Relaxed structures: TaNbS4

In a sheet of TaNbS4, a fraction x of the Ta atoms was replaced by V. Every composition used one cell of 12 atoms with 2 of these sites, and the atoms and the in-plane lattice relaxed.

A sheet of TaNbS4, relaxed in PBE (Quantum ESPRESSO):
12
Lattice="-3.3834 5.8585 0 -3.3834 -5.8585 0 0 0 16.1027" pbc="T T F"
S -3.383 -3.917 6.516
S -5.075 -0.964 6.52
S -1.692 -0.964 6.52
S -3.383 1.941 6.516
Nb -1.692 -2.929 8.051
Ta -3.383 0 8.051
Ta 0 0 8.051
Nb -1.692 2.929 8.051
S -3.383 -1.941 9.587
S -5.075 0.964 9.583
S -1.692 0.964 9.583
S -3.383 3.917 9.587

A sheet of TaVNb2S8, spin-polarized, relaxed in PBE (Quantum ESPRESSO):
12
Lattice="-3.3677 5.838 0 -3.3677 -5.838 0 0 0 16.0647" pbc="T T F"
S -3.368 -3.943 6.538
S -5.082 -0.947 6.541
S -1.654 -0.947 6.541
S -3.368 1.932 6.488
Nb -1.684 -2.919 8.032
Ta -3.368 0 8.032
V 0 0 8.032
Nb -1.684 2.919 8.032
S -5.082 0.947 9.524
S -1.654 0.947 9.524
S -3.368 3.943 9.527
S -3.368 -1.932 9.577

A sheet of VNbS4, spin-polarized, relaxed in PBE (Quantum ESPRESSO):
12
Lattice="-3.3244 5.7603 0 -3.3244 -5.7603 0 0 0 16.0334" pbc="T T F"
S -3.324 -3.894 6.499
S -3.324 1.866 6.499
S -4.987 -0.906 6.554
S -1.662 -0.906 6.554
Nb -1.662 -2.88 8.017
V -3.324 0 8.017
V 0 0 8.017
Nb -1.662 2.88 8.017
S -3.324 -1.866 9.534
S -4.987 0.906 9.479
S -1.662 0.906 9.479
S -3.324 3.894 9.534
